Relaxed structures: Nb3B4

In Nb3B4, every B atom was replaced by C, Al or Ga. Each began in the structure of Nb3B4, and the atoms and the lattice relaxed within its symmetry.

Nb3B4 (Immm), relaxed in rMS-RPBEl (VASP):
{"group": "Immm", "cell": {"a": 3.146, "b": 3.303, "c": 14.093}, "sites": [["B", "4i", 0, 0, 0.4357], ["B", "4j", 0, 0.5, 0.1326], ["Nb", "2a", 0, 0, 0], ["Nb", "4j", 0, 0.5, 0.3149]]}

Nb3C4 (Immm), unstable to distortion according to a learned potential, relaxed in rMS-RPBEl (VASP):
{"group": "Immm", "cell": {"a": 2.95, "b": 3.8, "c": 12.989}, "sites": [["C", "4i", 0, 0, 0.4473], ["C", "4j", 0, 0.5, 0.3478], ["Nb", "2a", 0, 0, 0], ["Nb", "4j", 0, 0.5, 0.177]]}

Nb3Al4 (Immm), unstable to distortion according to a learned potential, relaxed in PBEsol (VASP):
{"group": "Immm", "cell": {"a": 2.87, "b": 4.402, "c": 18.056}, "sites": [["Al", "4i", 0, 0, 0.4311], ["Al", "4j", 0, 0.5, 0.356], ["Nb", "2a", 0, 0, 0], ["Nb", "4j", 0, 0.5, 0.2053]]}

Nb3Al4 (Immm), unstable to distortion according to a learned potential, relaxed in rMS-RPBEl (VASP):
{"group": "Immm", "cell": {"a": 2.885, "b": 4.436, "c": 18.221}, "sites": [["Al", "4i", 0, 0, 0.4312], ["Al", "4j", 0, 0.5, 0.356], ["Nb", "2a", 0, 0, 0], ["Nb", "4j", 0, 0.5, 0.2055]]}

Nb3Ga4 (Immm), relaxed in rMS-RPBEl (VASP):
{"group": "Immm", "cell": {"a": 3.392, "b": 3.924, "c": 17.198}, "sites": [["Ga", "4i", 0, 0, 0.4321], ["Ga", "4j", 0, 0.5, 0.3515], ["Nb", "2a", 0, 0, 0], ["Nb", "4j", 0, 0.5, 0.1973]]}

Nb3C4 (Immm), held on the lattice of Nb3B4, relaxed in rMS-RPBEl (VASP):
{"group": "Immm", "cell": {"a": 3.146, "b": 3.303, "c": 14.093}, "sites": [["C", "4i", 0, 0, 0.4489], ["C", "4j", 0, 0.5, 0.1831], ["Nb", "2a", 0, 0, 0], ["Nb", "4j", 0, 0.5, 0.3313]]}
